Relaxed structures: RuIr6Ga

In RuIr6Ga, one Ru atom in 4 was replaced by Co or Ag. All runs used one cell of 32 atoms, in which the atoms and the lattice relaxed.

RuIr6Ga (P4/mmm), relaxed in PBEsol:
{"group": "P4/mmm", "cell": {"a": 3.818, "c": 7.66}, "sites": [["Ga", "1b", 0, 0, 0.5], ["Ir", "1c", 0.5, 0.5, 0], ["Ir", "1d", 0.5, 0.5, 0.5], ["Ir", "4i", 0, 0.5, 0.2442], ["Ru", "1a", 0, 0, 0]]}

Co substituting for Ru in RuIr6Ga (P4/mmm), 1 in 4, spin-polarized, relaxed in PBEsol:
{"group": "I4/mmm", "cell": {"a": 7.62, "c": 15.307}, "sites": [["Co", "2a", 0, 0, 0], ["Ga", "4d", 0, 0.5, 0.25], ["Ga", "4e", 0, 0, 0.249], ["Ir", "8f", 0.25, 0.25, 0.25], ["Ir", "8h", 0.2489, 0.2489, 0], ["Ir", "16n", 0, 0.2497, 0.1216], ["Ir", "16n", 0, 0.2498, 0.3777], ["Ru", "2b", 0, 0, 0.5], ["Ru", "4c", 0, 0.5, 0]]}

Ag substituting for Ru in RuIr6Ga (P4/mmm), 1 in 4, relaxed in PBEsol:
{"group": "I4/mmm", "cell": {"a": 7.658, "c": 15.334}, "sites": [["Ag", "2a", 0, 0, 0], ["Ga", "4d", 0, 0.5, 0.25], ["Ga", "4e", 0, 0, 0.248], ["Ir", "8f", 0.25, 0.25, 0.25], ["Ir", "8h", 0.2475, 0.2475, 0.5], ["Ir", "16n", 0, 0.2487, 0.3777], ["Ir", "16n", 0, 0.2561, 0.1248], ["Ru", "2b", 0, 0, 0.5], ["Ru", "4c", 0, 0.5, 0]]}
